Relaxed structures: Sr2AgBi

The Ag and Bi atoms of Sr2AgBi were arranged in different patterns on the sites that they share. All patterns used one cell of 16 atoms with 8 of these sites, and the atoms and the lattice relaxed.

Sr2AgBi (Fm-3m), relaxed in PBEsol (VASP):
{"group": "Fm-3m", "cell": {"a": 7.911}, "sites": [["Ag", "4a", 0, 0, 0], ["Bi", "4b", 0, 0, 0.5], ["Sr", "8c", 0.25, 0.25, 0.25]]}

Sr2AgBi (P4/mmm), P4/mmm order with 67% unlike pairs, relaxed in r2SCAN (VASP):
{"group": "P4/mmm", "cell": {"a": 5.585, "c": 4.169}, "sites": [["Ag", "1a", 0, 0, 0], ["Bi", "1c", 0.5, 0.5, 0], ["Sr", "2e", 0, 0.5, 0.5]]}

Sr2AgBi (P4/mmm), P4/mmm order with 67% unlike pairs, relaxed in PBEsol (VASP):
{"group": "P4/mmm", "cell": {"a": 5.523, "c": 4.094}, "sites": [["Ag", "1a", 0, 0, 0], ["Bi", "1c", 0.5, 0.5, 0], ["Sr", "2e", 0, 0.5, 0.5]]}

Sr2AgBi (Pm-3m), relaxed in PBEsol (VASP):
{"group": "Pm-3m", "cell": {"a": 7.933}, "sites": [["Ag", "1a", 0, 0, 0], ["Ag", "3d", 0, 0, 0.5], ["Bi", "1b", 0.5, 0.5, 0.5], ["Bi", "3c", 0, 0.5, 0.5], ["Sr", "8g", 0.248, 0.248, 0.248]]}

Sr2AgBi (P4/mmm), P4/mmm order with 33% unlike pairs, relaxed in r2SCAN (VASP):
{"group": "P4/mmm", "cell": {"a": 4.04, "c": 7.998}, "sites": [["Ag", "1a", 0, 0, 0], ["Bi", "1b", 0, 0, 0.5], ["Sr", "2h", 0.5, 0.5, 0.2481]]}

Sr2AgBi (P4/mmm), P4/mmm order with 33% unlike pairs, relaxed in PBEsol (VASP):
{"group": "P4/mmm", "cell": {"a": 3.951, "c": 7.977}, "sites": [["Ag", "1a", 0, 0, 0], ["Bi", "1b", 0, 0, 0.5], ["Sr", "2h", 0.5, 0.5, 0.242]]}
